Relaxed structures: Th3Al2

One point defect at a time was put into Th3Al2: Th vacancy (6-fold site); Th interstitial; N interstitial. The perfect cell has 30 atoms. Its lattice was held, and the atoms relaxed.

Th3Al2 (P4/mbm), relaxed in r2SCAN:
{"group": "P4/mbm", "cell": {"a": 8.595, "c": 3.731}, "sites": [["Al", "4g", 0.1122, 0.6122, 0], ["Th", "2a", 0, 0, 0], ["Th", "4h", 0.1818, 0.3182, 0.5]]}

Th3Al2 (P4/mbm), relaxed in PBEsol:
{"group": "P4/mbm", "cell": {"a": 8.533, "c": 3.622}, "sites": [["Al", "4g", 0.1123, 0.6123, 0], ["Th", "2a", 0, 0, 0], ["Th", "4h", 0.1821, 0.3179, 0.5]]}

A neutral Th vacancy (6-fold site) in Th3Al2 (P4/mbm), 30-atom cell, relaxed in r2SCAN:
{"group": "Amm2", "cell": {"a": 11.192, "b": 12.156, "c": 12.156}, "sites": [["Al", "2b", 0.5, 0, 0.3862], ["Al", "2b", 0.5, 0, 0.613], ["Al", "4c", 0.1356, 0, 0.3661], ["Al", "4c", 0.1743, 0, 0.6132], ["Al", "4e", 0.5, 0.1156, 0.0003], ["Al", "8f", 0.135, 0.1088, 0.0144], ["Th", "2a", 0, 0, 0.8114], ["Th", "4c", 0.3244, 0, 0.8285], ["Th", "4c", 0.3304, 0, 0.1784], ["Th", "4d", 0, 0.1736, 0.5064], ["Th", "4e", 0.5, 0.2494, 0.2489], ["Th", "8f", 0.1568, 0.2498, 0.7481], ["Th", "8f", 0.3206, 0.1841, 0.4934]]}

A neutral Th vacancy (6-fold site) in Th3Al2 (P4/mbm), 30-atom cell, relaxed in PBEsol:
{"group": "Amm2", "cell": {"a": 10.867, "b": 12.067, "c": 12.067}, "sites": [["Al", "2b", 0.5, 0, 0.3872], ["Al", "2b", 0.5, 0, 0.614], ["Al", "4c", 0.1361, 0, 0.3643], ["Al", "4c", 0.1758, 0, 0.613], ["Al", "4e", 0.5, 0.1159, 0.0006], ["Al", "8f", 0.1375, 0.1092, 0.0149], ["Th", "2a", 0, 0, 0.812], ["Th", "4c", 0.3254, 0, 0.8287], ["Th", "4c", 0.3319, 0, 0.179], ["Th", "4d", 0, 0.174, 0.5058], ["Th", "4e", 0.5, 0.2494, 0.2489], ["Th", "8f", 0.1595, 0.2482, 0.7482], ["Th", "8f", 0.3218, 0.1842, 0.493]]}

A neutral Th interstitial in Th3Al2 (P4/mbm), 30-atom cell, relaxed in r2SCAN:
31
Lattice="8.5955 0 0 0 8.5955 0 0 0 11.1923" pbc="T T T"
Al 3.37 0.871 0.156
Al 5.3 7.587 0.154
Th 1.788 3.115 1.547
Th 5.932 1.554 1.77
Th 7.377 6.085 1.843
Th 2.745 6.995 1.974
Al 0.159 1.01 2.913
Al 7.747 3.448 3.295
Th 4.416 4.36 3.62
Th 3.214 1.123 3.817
Al 1.144 5.12 3.813
Al 5.473 7.559 3.893
Th 8.55 7.659 5.01
Th 6.194 1.741 5.476
Th 6.914 5.244 5.636
Th 1.266 2.685 5.69
Th 2.996 6.869 5.698
Al 5.629 7.747 7.103
Al 3.502 1.038 7.203
Th 4.313 4.196 7.47
Al 0.983 5.342 7.602
Th 0.174 0.179 7.84
Al 7.702 3.316 7.898
Th 3.087 7.133 9.19
Th 6.974 6.03 9.307
Th 5.808 1.45 9.373
Th 1.823 2.728 9.366
Al 1.064 5.479 10.854
Al 7.695 3.442 11.04
Th 4.488 4.416 11.091
Th 0.139 0.083 11.164

A neutral Th interstitial in Th3Al2 (P4/mbm), 30-atom cell, relaxed in PBEsol:
31
Lattice="8.5328 0 0 0 8.5328 0 0 0 10.8674" pbc="T T T"
Al 3.301 0.832 0.146
Al 5.256 7.517 0.175
Th 1.796 3.106 1.506
Th 5.852 1.543 1.702
Th 7.369 6.093 1.789
Th 2.713 6.912 1.921
Al 0.131 1.022 2.845
Al 7.667 3.449 3.138
Th 4.384 4.332 3.502
Th 3.181 1.106 3.678
Al 5.441 7.521 3.744
Al 1.139 5.073 3.766
Th 8.47 7.595 4.893
Th 6.157 1.744 5.3
Th 1.229 2.614 5.525
Th 6.826 5.193 5.475
Th 3.012 6.827 5.539
Al 5.633 7.717 6.884
Al 3.478 1.03 6.997
Th 4.272 4.131 7.234
Al 0.967 5.309 7.335
Th 0.21 0.188 7.654
Al 7.65 3.277 7.7
Th 3.098 7.045 8.9
Th 6.918 5.979 9.029
Th 5.753 1.451 9.127
Th 1.83 2.734 9.101
Al 1.057 5.45 10.506
Al 7.643 3.422 10.757
Th 4.467 4.392 10.78
Th 0.133 0.082 10.85

A neutral N interstitial in Th3Al2 (P4/mbm), 30-atom cell, relaxed in r2SCAN:
31
Lattice="8.5955 0 0 0 8.5955 0 0 0 11.1923" pbc="T T T"
Al 1.007 5.26 0.204
Al 7.648 3.276 0.255
Th 5.596 1.523 1.865
Th 1.79 2.609 1.865
N 4.076 3.388 1.865
Th 7.019 6.01 1.865
Th 2.782 7.235 1.865
Al 7.648 3.276 3.476
Al 1.007 5.26 3.527
Th 8.589 8.572 3.769
Th 4.297 4.311 3.91
Al 5.242 7.608 3.896
Al 3.288 0.872 4.051
Th 7.109 5.783 5.526
Th 5.895 1.596 5.632
Th 1.485 2.783 5.573
Th 2.673 6.937 5.69
Al 3.308 0.959 7.462
Al 7.622 3.327 7.462
Th 4.295 4.286 7.462
Al 0.896 5.208 7.462
Al 5.305 7.585 7.462
Th 8.582 8.575 7.462
Th 2.673 6.937 9.233
Th 5.895 1.596 9.291
Th 1.485 2.783 9.35
Th 7.109 5.783 9.397
Al 3.288 0.872 10.872
Th 4.297 4.311 11.013
Al 5.242 7.608 11.027
Th 8.589 8.572 11.154

A neutral N interstitial in Th3Al2 (P4/mbm), 30-atom cell, relaxed in PBEsol:
31
Lattice="8.5328 0 0 0 8.5328 0 0 0 10.8674" pbc="T T T"
Al 1.002 5.224 0.235
Al 7.573 3.266 0.258
Th 5.574 1.466 1.811
Th 1.753 2.55 1.811
N 4.015 3.228 1.811
Th 6.923 5.988 1.811
Th 2.814 7.171 1.811
Al 7.573 3.266 3.365
Al 1.002 5.224 3.388
Th 8.525 8.507 3.661
Th 4.271 4.292 3.77
Al 5.21 7.557 3.846
Al 3.272 0.882 3.966
Th 1.465 2.765 5.408
Th 7.075 5.752 5.384
Th 5.863 1.604 5.472
Th 2.64 6.888 5.523
Al 3.281 0.966 7.245
Al 7.566 3.312 7.245
Th 4.265 4.269 7.245
Al 0.914 5.167 7.245
Al 5.259 7.532 7.245
Th 8.517 8.519 7.245
Th 5.863 1.604 9.018
Th 2.64 6.888 8.967
Th 1.465 2.765 9.082
Th 7.075 5.752 9.106
Al 3.272 0.882 10.524
Al 5.21 7.557 10.644
Th 4.271 4.292 10.72
Th 8.525 8.507 10.829
